Computed properties of Au12Zn3Cu (Im-3m)

Au12Zn3Cu was modelled from Au3Cu (Pm-3m) by replacing 75% of the Cu by Zn in an ordered pattern.

How was it computed?
The geometry is from r2SCAN (VASP, 500 eV cutoff) under symmetry constraints. Values from PBEsol (VASP), the machine-learned potential PET-OMat-S and SG4 (VASP) follow a separate relaxation.

Computing times, on virtual CPUs of a shared Intel Xeon server
Method | k-points | One run
r2SCAN (VASP) | 6×6×6 | 5 min on 8 CPUs
PBEsol (VASP) | 6×6×6 | 3.2 min on 2 CPUs
SG4 (VASP) | 6×6×6 | 3.1 min on 2 CPUs
PET-OMat-S | n/a | under 1 s on 1 CPU
One run is the wall time to compute the 16-atom cell from scratch, at fixed geometry with those k-points, plus any analysis of its bands, orbitals and charges, which differs between methods.

SG4 is a GGA for solids, built on the semiclassical atom's expansion to fourth order. The density of states is a broadened average over interpolated bands, and can be 20% or more from the value at the Fermi level itself.

Where are the atoms?
The crystal is cubic (Im-3m). Its primitive cell in POSCAR format:
Au12Zn3Cu
1.0
4.0464 4.0464 4.0464
-4.0464 4.0464 -4.0464
-4.0464 4.0464 4.0464
Zn Cu Au
3 1 12
Direct
0 0 0
0.5 0 0.5
0.5 0.5 0
0 0.5 0.5
0.2493 0.9987 0.2507
0.2493 0.5 0.7493
0.7507 0.0013 0.7493
0.7507 0.5 0.2507
0.2493 0.7493 0.0013
0.2493 0.2507 0.5
0.7507 0.7493 0.5
0.7507 0.2507 0.9987
0.5013 0.2507 0.7493
0.4987 0.7493 0.2507
0 0.2507 0.2507
0 0.7493 0.7493

What does the calculation predict?
Property | r2SCAN | PBEsol | PET-OMat-S | SG4
Formation energy (eV/atom) | −0.100 | −0.107 | −0.120 | −0.110
Volume per atom (Å³) | 16.56 | 16.10 | 16.99 | 16.04
Bulk modulus (GPa) | n/a | n/a | 126 | n/a
Density of states within 0.4 eV of E_F (states/eV per atom) | 0.31 | 0.33 | n/a | 0.33

It has no band gap in r2SCAN.

What is known of its stability?
At 0 K, PET-OMat-S finds no imaginary vibration at the zone centre.